Relaxed structures: Cu2ZnSnSe4

In Cu2ZnSnSe4, one Sn atom in 5 was replaced by As or Pt. All runs used one cell of 40 atoms, in which the atoms and the lattice relaxed.

As substituting for Sn in Cu2ZnSnSe4 (I-4), 1 in 5, spin-polarized, relaxed in r2SCAN:
{"group": "I-4", "cell": {"a": 12.729, "c": 11.358}, "sites": [["As", "2c", 0, 0.5, 0.25], ["Cu", "2a", 0, 0, 0], ["Cu", "2d", 0, 0.5, 0.75], ["Cu", "8g", 0.1002, 0.7982, 0.2492], ["Cu", "8g", 0.1005, 0.3022, 0.4974], ["Se", "8g", 0.043, 0.1548, 0.3795], ["Se", "8g", 0.0449, 0.6428, 0.6196], ["Se", "8g", 0.0542, 0.6553, 0.1228], ["Se", "8g", 0.058, 0.1453, 0.8805], ["Se", "8g", 0.2438, 0.7557, 0.3805], ["Sn", "8g", 0.0992, 0.7998, 0.7502], ["Zn", "2b", 0, 0, 0.5], ["Zn", "8g", 0.0995, 0.3007, 0.0017]]}

As substituting for Sn in Cu2ZnSnSe4 (I-4), 1 in 5, spin-polarized, relaxed in PBEsol:
{"group": "I-4", "cell": {"a": 12.642, "c": 11.283}, "sites": [["As", "2c", 0, 0.5, 0.25], ["Cu", "2a", 0, 0, 0], ["Cu", "2d", 0, 0.5, 0.75], ["Cu", "8g", 0.1002, 0.3021, 0.4971], ["Cu", "8g", 0.1005, 0.7984, 0.2499], ["Se", "8g", 0.0415, 0.1561, 0.3803], ["Se", "8g", 0.0436, 0.6412, 0.6187], ["Se", "8g", 0.055, 0.6566, 0.1226], ["Se", "8g", 0.0599, 0.1439, 0.8815], ["Se", "8g", 0.2424, 0.7571, 0.3815], ["Sn", "8g", 0.0991, 0.7998, 0.7504], ["Zn", "2b", 0, 0, 0.5], ["Zn", "8g", 0.0995, 0.3006, 0.0018]]}

As substituting for Sn in Cu2ZnSnSe4 (I-4), 1 in 5, spin-polarized, relaxed in r2SCAN+D3(BJ):
{"group": "I-4", "cell": {"a": 12.653, "c": 11.29}, "sites": [["As", "2c", 0, 0.5, 0.25], ["Cu", "2a", 0, 0, 0], ["Cu", "2d", 0, 0.5, 0.75], ["Cu", "8g", 0.1003, 0.7983, 0.2493], ["Cu", "8g", 0.1003, 0.3022, 0.4972], ["Se", "8g", 0.0428, 0.1549, 0.3796], ["Se", "8g", 0.0448, 0.6426, 0.6194], ["Se", "8g", 0.0542, 0.6554, 0.1229], ["Se", "8g", 0.0583, 0.1453, 0.8807], ["Se", "8g", 0.2437, 0.7559, 0.3807], ["Sn", "8g", 0.0992, 0.7998, 0.7502], ["Zn", "2b", 0, 0, 0.5], ["Zn", "8g", 0.0995, 0.3007, 0.0018]]}

Pt substituting for Sn in Cu2ZnSnSe4 (I-4), 1 in 5, relaxed in r2SCAN:
{"group": "I-4", "cell": {"a": 12.731, "c": 11.231}, "sites": [["Cu", "2a", 0, 0, 0], ["Cu", "2d", 0, 0.5, 0.75], ["Cu", "8g", 0.1019, 0.8015, 0.2489], ["Cu", "8g", 0.1033, 0.3051, 0.4932], ["Pt", "2c", 0, 0.5, 0.25], ["Se", "8g", 0.0433, 0.1551, 0.379], ["Se", "8g", 0.0442, 0.6411, 0.6156], ["Se", "8g", 0.0549, 0.6533, 0.1337], ["Se", "8g", 0.0569, 0.1469, 0.8818], ["Se", "8g", 0.2439, 0.2442, 0.6181], ["Sn", "8g", 0.0992, 0.7974, 0.7486], ["Zn", "2b", 0, 0, 0.5], ["Zn", "8g", 0.0939, 0.3017, 0.0082]]}

Pt substituting for Sn in Cu2ZnSnSe4 (I-4), 1 in 5, relaxed in PBEsol:
{"group": "I-4", "cell": {"a": 12.608, "c": 11.227}, "sites": [["Cu", "2a", 0, 0, 0], ["Cu", "2d", 0, 0.5, 0.75], ["Cu", "8g", 0.1015, 0.7993, 0.2482], ["Cu", "8g", 0.103, 0.3033, 0.4949], ["Pt", "2c", 0, 0.5, 0.25], ["Se", "8g", 0.0411, 0.1568, 0.3795], ["Se", "8g", 0.0427, 0.6402, 0.6158], ["Se", "8g", 0.0554, 0.6516, 0.1311], ["Se", "8g", 0.0599, 0.145, 0.8826], ["Se", "8g", 0.2422, 0.7565, 0.3821], ["Sn", "8g", 0.0987, 0.7983, 0.7492], ["Zn", "2b", 0, 0, 0.5], ["Zn", "8g", 0.0944, 0.3019, 0.0065]]}

Pt substituting for Sn in Cu2ZnSnSe4 (I-4), 1 in 5, relaxed in r2SCAN+D3(BJ):
{"group": "I-4", "cell": {"a": 12.661, "c": 11.156}, "sites": [["Cu", "2a", 0, 0, 0], ["Cu", "2d", 0, 0.5, 0.75], ["Cu", "8g", 0.1022, 0.8024, 0.2494], ["Cu", "8g", 0.1033, 0.3052, 0.493], ["Pt", "2c", 0, 0.5, 0.25], ["Se", "8g", 0.0431, 0.1552, 0.3792], ["Se", "8g", 0.0441, 0.6407, 0.6151], ["Se", "8g", 0.0551, 0.6539, 0.1342], ["Se", "8g", 0.0568, 0.147, 0.8821], ["Se", "8g", 0.2437, 0.244, 0.6177], ["Sn", "8g", 0.0994, 0.7971, 0.7485], ["Zn", "2b", 0, 0, 0.5], ["Zn", "8g", 0.0938, 0.3017, 0.0086]]}
